Relaxed structures: Ga3Al5As8

One point defect at a time was put into Ga3Al5As8: Ga-on-Al antisite (site 5 of 5); O interstitial. The perfect cell has 48 atoms. Its lattice was held, and the atoms relaxed.

Ga3Al5As8 (P3m1), relaxed in PBE (VASP):
{"group": "P3m1", "cell": {"a": 4.049, "c": 26.629}, "sites": [["Al", "1b", "1/3", "2/3", 0.375], ["Al", "1b", "1/3", "2/3", 0.6251], ["Al", "1b", "1/3", "2/3", 0.8746], ["Al", "1c", "2/3", "1/3", 0.2502], ["Al", "1c", "2/3", "1/3", 0.7498], ["As", "1b", "1/3", "2/3", 0.031], ["As", "1b", "1/3", "2/3", 0.2814], ["As", "1b", "1/3", "2/3", 0.5316], ["As", "1b", "1/3", "2/3", 0.781], ["As", "1c", "2/3", "1/3", 0.1567], ["As", "1c", "2/3", "1/3", 0.4059], ["As", "1c", "2/3", "1/3", 0.6563], ["As", "1c", "2/3", "1/3", 0.9056], ["Ga", "1b", "1/3", "2/3", 0.1248], ["Ga", "1c", "2/3", "1/3", 0.4997], ["Ga", "1c", "2/3", "1/3", 0.9994]]}

A neutral Ga-on-Al antisite (site 5 of 5) in Ga3Al5As8 (P3m1), 48-atom cell, relaxed in PBE (VASP):
{"group": "P31m", "cell": {"a": 7.013, "c": 26.629}, "sites": [["Al", "1a", 0, 0, 0.2502], ["Al", "2b", "1/3", "2/3", 0.2502], ["Al", "2b", "1/3", "2/3", 0.7498], ["Al", "3c", 0, 0.3333, 0.6249], ["Al", "3c", 0, 0.3333, 0.3748], ["Al", "3c", 0, 0.3333, 0.1254], ["As", "1a", 0, 0, 0.0945], ["As", "1a", 0, 0, 0.3437], ["As", "1a", 0, 0, 0.594], ["As", "1a", 0, 0, 0.8439], ["As", "2b", "1/3", "2/3", 0.0945], ["As", "2b", "1/3", "2/3", 0.3437], ["As", "2b", "1/3", "2/3", 0.594], ["As", "2b", "1/3", "2/3", 0.8433], ["As", "3c", 0, 0.3333, 0.4684], ["As", "3c", 0, 0.3333, 0.219], ["As", "3c", 0, 0.3334, 0.969], ["As", "3c", 0, 0.3341, 0.7185], ["Ga", "1a", 0, 0, 0.0007], ["Ga", "1a", 0, 0, 0.5003], ["Ga", "1a", 0, 0, 0.7501], ["Ga", "2b", "1/3", "2/3", 0.0007], ["Ga", "2b", "1/3", "2/3", 0.5003], ["Ga", "3c", 0, 0.3338, 0.8753]]}

A neutral O interstitial in Ga3Al5As8 (P3m1), 48-atom cell, relaxed in PBE (VASP):
49
Lattice="0 7.0125 0 -6.073 -3.5063 0 0 0 26.6295" pbc="T T T"
As -4.039 1.756 2.443
As -0.021 2.159 2.449
As -1.983 5.665 2.449
Al -1.9 0.907 3.354
Al -0.105 4.413 3.354
Al -4.039 -2.16 3.529
O -4.039 3.127 3.623
As -1.984 1.304 5.809
As -0.02 4.81 5.809
As -4.039 -2.052 5.981
Al -4.039 2.527 6.493
Al -1.98 -0.982 6.739
Al -0.024 2.525 6.739
As -4.039 2.44 9.046
As -1.995 -1.054 9.207
As -0.009 2.453 9.207
Al -4.039 -2.262 9.949
Al -6.029 1.292 9.987
Al -2.048 1.292 9.987
As -4.039 -2.274 12.449
As -6.051 1.248 12.474
As -2.026 1.249 12.474
Ga -6.059 -1.101 13.298
Ga -2.018 -1.101 13.298
Ga -4.039 2.413 13.33
As -6.062 -1.135 15.798
As -2.015 -1.135 15.798
As -4.039 2.374 15.819
Al -4.039 -2.302 16.623
Al -6.066 1.197 16.621
Al -2.011 1.197 16.621
As -6.065 1.162 19.112
As -2.013 1.162 19.112
As -4.039 4.671 19.112
Al -6.062 -1.178 19.935
Al -4.039 2.329 19.93
Al -2.015 5.834 19.935
As -6.059 -1.219 22.426
As -4.039 2.288 22.422
As -2.018 5.794 22.426
Ga -6.065 1.117 23.261
Ga -2.013 1.117 23.261
Ga -4.039 4.617 23.276
As -6.058 1.106 25.754
As -2.019 1.106 25.754
As -4.039 4.617 25.781
Ga -4.039 2.28 26.604
Ga -0.001 2.275 26.594
Ga -2.004 5.782 26.594
